Computed properties of Pb5CdS4Se2 (C2/m)

This crystal was derived from Pb5SnS4Se2 (C2/m; itself made from PbS by substitution) by replacing Sn by Cd.

The geometry is from PBE (VASP, 500 eV cutoff) under symmetry constraints. Single-point runs followed with the hybrid HSE06@PBE (GPAW). Values from the machine-learned potential SevenNet-l3i5 follow a separate relaxation.

Computing times, on virtual CPUs of a shared server
Method | k-points | One run
PBE (VASP) | 6×4×6 | not given
rSCAN (VASP) | 6×4×6 | not given
HSE06@PBE (GPAW) | 3×2×3 | 5.3 min on 8 CPUs
SevenNet-l3i5 | n/a | under 1 s on 1 CPU
One run is the wall time to compute the 12-atom cell from scratch, at fixed geometry with those k-points, plus any analysis of its bands, orbitals and charges, which differs between methods.

A machine-learned potential finds that this structure, once disturbed, distorts and gains at least 8 meV per atom. The HSE06@PBE k-mesh misses a band edge, which was reached by a step of 0.23 eV along the PBE bands. Spin-orbit coupling is left out of the properties listed below, though the crystal holds Pb. The formation energy's elemental references include the S8 molecule. In PBE, the valence edge lies off the points of symmetry and was only roughly located, which at times puts the hole mass 10% or more off.

Property | Method and value
Band gap (eV) | PBE gives 0.84, HSE06@PBE gives 1.21
Formation energy (eV/atom) | PBE gives −0.527, SevenNet-l3i5 gives −0.532
Volume per atom (Å³) | PBE gives 27.09, SevenNet-l3i5 gives 27.05
Bulk modulus (GPa) | SevenNet-l3i5 gives 45
Harmonic-mean hole mass (m_e) | PBE gives 0.26

In PBE the gap is indirect; the valence edge is mainly Se p, S p and Pb s.

At 0 K, SevenNet-l3i5 finds it unstable, with imaginary vibration at the zone centre (down to 26i cm⁻¹).

The crystal is monoclinic (C2/m). Its primitive cell in POSCAR format:
Pb5CdS4Se2
1.0
4.2734 0 0
0 -7.3685 -0.053
-2.1367 3.6064 -10.299
S Se Cd Pb
4 2 1 5
Direct
0.421 0.765 0.842
0.2524 0.2654 0.5049
0.7476 0.7346 0.4951
0.579 0.235 0.158
0.9203 0.2272 0.8406
0.0797 0.7728 0.1594
0 0 0
0.5 0.5 0
0.3317 0.9831 0.6634
0.835 0.5143 0.67
0.6683 0.0169 0.3366
0.165 0.4857 0.33